Relaxed structures: GeSe2

Superlattices of GeSe2 and SiSe2 were built with (001) interfaces. Each has n planes of Ge and then n of Si, and n was varied. Each stands free: its atoms and lattice relaxed, so the two kinds of layer share one in-plane lattice. The two pure crystals are given unstrained, in the same structure.

GeSe2 (I-42d), relaxed in r2SCAN (VASP):
{"group": "I-42d", "cell": {"a": 5.947, "c": 9.543}, "sites": [["Ge", "4a", 0, 0, 0], ["Se", "8d", 0.2374, 0.75, 0.125]]}

GeSe2 (I-42d), relaxed in LDA (VASP) (doubtful: it relaxed to a cell whose proportions differ from the given one's by over 8%):
{"group": "I-42d", "cell": {"a": 5.528, "c": 9.895}, "sites": [["Ge", "4a", 0, 0, 0], ["Se", "8d", 0.2342, 0.75, 0.625]]}

GeSe2 (I-42d), relaxed in SCAN (VASP):
{"group": "I-42d", "cell": {"a": 5.922, "c": 9.568}, "sites": [["Ge", "4a", 0, 0, 0], ["Se", "8d", 0.2401, 0.75, 0.125]]}

GeSe2 (I-42d), relaxed in CAM-B3LYP (VASP):
{"group": "I-42d", "cell": {"a": 6.07, "c": 9.599}, "sites": [["Ge", "4a", 0, 0, 0], ["Se", "8d", 0.2246, 0.75, 0.125]]}

SiSe2 (I-42d), relaxed in LDA (VASP):
{"group": "I-42d", "cell": {"a": 5.672, "c": 9.119}, "sites": [["Se", "8d", 0.2434, 0.75, 0.125], ["Si", "4a", 0, 0, 0]]}

SiSe2 (I-42d), relaxed in SCAN (VASP):
{"group": "I-42d", "cell": {"a": 5.866, "c": 9.124}, "sites": [["Se", "8d", 0.2274, 0.75, 0.125], ["Si", "4a", 0, 0, 0]]}

SiSe2 (I-42d), relaxed in CAM-B3LYP (VASP):
{"group": "I-42d", "cell": {"a": 5.963, "c": 9.232}, "sites": [["Se", "8d", 0.2162, 0.75, 0.125], ["Si", "4a", 0, 0, 0]]}

SiSe2 (I-42d), relaxed in HSE06 (VASP):
{"group": "I-42d", "cell": {"a": 5.913, "c": 9.133}, "sites": [["Se", "8d", 0.2223, 0.75, 0.125], ["Si", "4a", 0, 0, 0]]}
